Relaxed structures: WSn2S4Se2

The Sn and W atoms of WSn2S4Se2 were arranged in different patterns on the sites that they share. All patterns used one cell of 18 atoms with 6 of these sites, and the atoms and the lattice relaxed.

WSn2S4Se2 (P-1), C2/m order, relaxed in r2SCAN+rVV10:
{"group": "P-1", "cell": {"a": 3.555, "b": 7.057, "c": 8.702, "alpha": 101.81, "beta": 90.0, "gamma": 104.58}, "sites": [["S", "2i", 0.3064, 0.6129, 0.3593], ["S", "2i", 0.3729, 0.7457, 0.9742], ["Se", "2i", 0.0172, 0.0344, 0.2925], ["Sn", "2i", 0.3285, 0.6571, 0.6671], ["W", "1a", 0, 0, 0]]}

WSn2S4Se2 (P-1), C2/m order, relaxed in rVV10:
{"group": "P-1", "cell": {"a": 3.632, "b": 6.991, "c": 8.762, "alpha": 99.11, "beta": 90.01, "gamma": 105.06}, "sites": [["S", "2i", 0.3102, 0.6204, 0.3549], ["S", "2i", 0.3718, 0.7438, 0.9784], ["Se", "2i", 0.01, 0.02, 0.2916], ["Sn", "2i", 0.3281, 0.6564, 0.6669], ["W", "1a", 0, 0, 0]]}

WSn2S4Se2 (P-1), P-1 order, relaxed in rVV10:
{"group": "P-1", "cell": {"a": 6.885, "b": 7.621, "c": 9.467, "alpha": 110.37, "beta": 98.08, "gamma": 106.35}, "sites": [["S", "2i", 0.2885, 0.8446, 0.0443], ["S", "2i", 0.2944, 0.354, 0.0656], ["S", "2i", 0.3976, 0.676, 0.6346], ["S", "2i", 0.4158, 0.2018, 0.6413], ["Se", "2i", 0.0334, 0.6211, 0.3143], ["Se", "2i", 0.0376, 0.1843, 0.3191], ["Sn", "1a", 0, 0, 0], ["Sn", "1c", 0, 0.5, 0], ["Sn", "2i", 0.2915, 0.9706, 0.335], ["W", "2i", 0.3727, 0.4965, 0.3619]]}

WSn2S4Se2 (P1), P1 order, relaxed in rVV10:
18
Lattice="-6.6001 -1.9419 -0.1997 -0.0309 -7.6277 -0.1698 -2.3621 -3.6186 8.3408" pbc="T T T"
S -4.772 -7.711 -0.079
W -6.338 -5.948 -0.052
Sn -0.344 -0.181 0.014
S -5.002 -4.05 0.074
W -5.141 -7.324 2.223
Se -7.117 -9.2 2.317
Se -7.125 -5.71 2.354
S -3.548 -9.231 2.629
S -3.578 -5.722 2.747
Sn -5.293 -3.588 2.755
S -5.543 -7.53 4.795
Sn -3.712 -9.334 5.264
S -5.484 -3.698 5.349
Sn -3.806 -5.704 5.511
Se -1.757 -7.506 5.819
Se -1.83 -3.722 5.764
S -4.041 -9.168 7.933
S -4.128 -5.933 8.07

WSn2S4Se2 (P1), Cm order, relaxed in r2SCAN+rVV10:
18
Lattice="-6.7363 -1.7909 -0.1959 0.0013 -7.1686 -0.0009 -2.3598 -3.583 8.6152" pbc="T T T"
Sn -0.242 -7.169 0.06
Sn -0.243 -3.585 0.06
S -5.019 -7.167 0.352
S -5.02 -3.583 0.353
Se -6.943 -8.96 2.59
W -5.049 -7.166 2.599
Se -6.944 -5.375 2.591
W -5.049 -3.581 2.6
S -3.474 -8.959 3.029
S -3.474 -5.374 3.03
S -5.541 -7.168 5.094
S -5.542 -3.584 5.095
Sn -3.835 -8.96 5.684
Sn -3.836 -5.376 5.684
Se -1.908 -7.167 6.035
Se -1.908 -3.583 6.035
S -4.364 -8.96 8.229
S -4.364 -5.376 8.229

WSn2S4Se2 (P1), Cm order, relaxed in rVV10:
18
Lattice="-6.6787 -1.8325 -0.2953 -0.0009 -7.327 0.0002 -2.218 -3.6642 8.7869" pbc="T T T"
Sn -0.294 -7.327 0.057
Sn -0.294 -3.664 0.057
S -4.871 -7.328 0.348
S -4.871 -3.664 0.347
Se -6.882 -9.159 2.597
W -4.967 -7.327 2.588
Se -6.882 -5.496 2.597
W -4.967 -3.663 2.588
S -3.379 -9.16 3.009
S -3.379 -5.496 3.008
S -5.444 -7.328 5.134
S -5.443 -3.664 5.134
Sn -3.714 -9.16 5.767
Sn -3.714 -5.496 5.767
Se -1.743 -7.328 6.128
Se -1.743 -3.665 6.128
S -4.298 -9.16 8.341
S -4.298 -5.496 8.341
